Relaxed structures: TiSiC2

In TiSiC2, one Ti atom in 8 (site 1 of 2) was replaced by Zr, Nb or Ta. All runs used one cell of 32 atoms, in which the atoms and the lattice relaxed.

Zr substituting for Ti (site 1 of 2) in TiSiC2 (P3m1), 1 in 8, relaxed in PBE (VASP):
{"group": "P3m1", "cell": {"a": 6.454, "c": 10.67}, "sites": [["C", "1a", 0, 0, 0.2246], ["C", "1b", "1/3", "2/3", 0.4986], ["C", "1b", "1/3", "2/3", 0.9997], ["C", "1c", "2/3", "1/3", 0.7678], ["C", "3d", 0.1678, 0.3357, 0.7667], ["C", "3d", 0.3343, 0.1671, 0.9975], ["C", "3d", 0.3486, 0.1743, 0.5065], ["C", "3d", 0.5003, 0.0007, 0.2332], ["Si", "1b", "1/3", "2/3", 0.1816], ["Si", "1c", "2/3", "1/3", 0.9424], ["Si", "3d", 0.1672, 0.3344, 0.9425], ["Si", "3d", 0.3351, 0.1675, 0.1784], ["Ti", "1b", "1/3", "2/3", 0.6942], ["Ti", "3d", 0.3348, 0.1674, 0.699], ["Ti", "3d", 0.5007, 0.0015, 0.4323], ["Zr", "1a", 0, 0, 0.4307]]}

Nb substituting for Ti (site 1 of 2) in TiSiC2 (P3m1), 1 in 8, spin-polarized, relaxed in PBE (VASP):
{"group": "P3m1", "cell": {"a": 6.427, "c": 10.66}, "sites": [["C", "1a", 0, 0, 0.2314], ["C", "1b", "1/3", "2/3", 0.4996], ["C", "1b", "1/3", "2/3", 0.9994], ["C", "1c", "2/3", "1/3", 0.7678], ["C", "3d", 0.0002, 0.5001, 0.2331], ["C", "3d", 0.1669, 0.3338, 0.7672], ["C", "3d", 0.3332, 0.1666, 0.9991], ["C", "3d", 0.3346, 0.1673, 0.502], ["Nb", "1a", 0, 0, 0.4315], ["Si", "1b", "1/3", "2/3", 0.181], ["Si", "1c", "2/3", "1/3", 0.9432], ["Si", "3d", 0.1669, 0.3339, 0.943], ["Si", "3d", 0.3359, 0.168, 0.1801], ["Ti", "1b", "1/3", "2/3", 0.6949], ["Ti", "3d", 0.0017, 0.5009, 0.4313], ["Ti", "3d", 0.3339, 0.1669, 0.6972]]}

Ta substituting for Ti (site 1 of 2) in TiSiC2 (P3m1), 1 in 8, spin-polarized, relaxed in PBE (VASP):
{"group": "P3m1", "cell": {"a": 6.43, "c": 10.657}, "sites": [["C", "1a", 0, 0, 0.232], ["C", "1b", "1/3", "2/3", 0.5001], ["C", "1b", "1/3", "2/3", 0.9993], ["C", "1c", "2/3", "1/3", 0.7678], ["C", "3d", 0.0001, 0.5001, 0.2331], ["C", "3d", 0.1669, 0.3337, 0.7672], ["C", "3d", 0.3332, 0.1666, 0.9991], ["C", "3d", 0.3355, 0.1677, 0.502], ["Si", "1b", "1/3", "2/3", 0.1809], ["Si", "1c", "2/3", "1/3", 0.9431], ["Si", "3d", 0.1669, 0.3338, 0.9429], ["Si", "3d", 0.3359, 0.168, 0.18], ["Ta", "1a", 0, 0, 0.4315], ["Ti", "1b", "1/3", "2/3", 0.695], ["Ti", "3d", 0.0021, 0.5011, 0.4313], ["Ti", "3d", 0.3339, 0.1669, 0.6972]]}
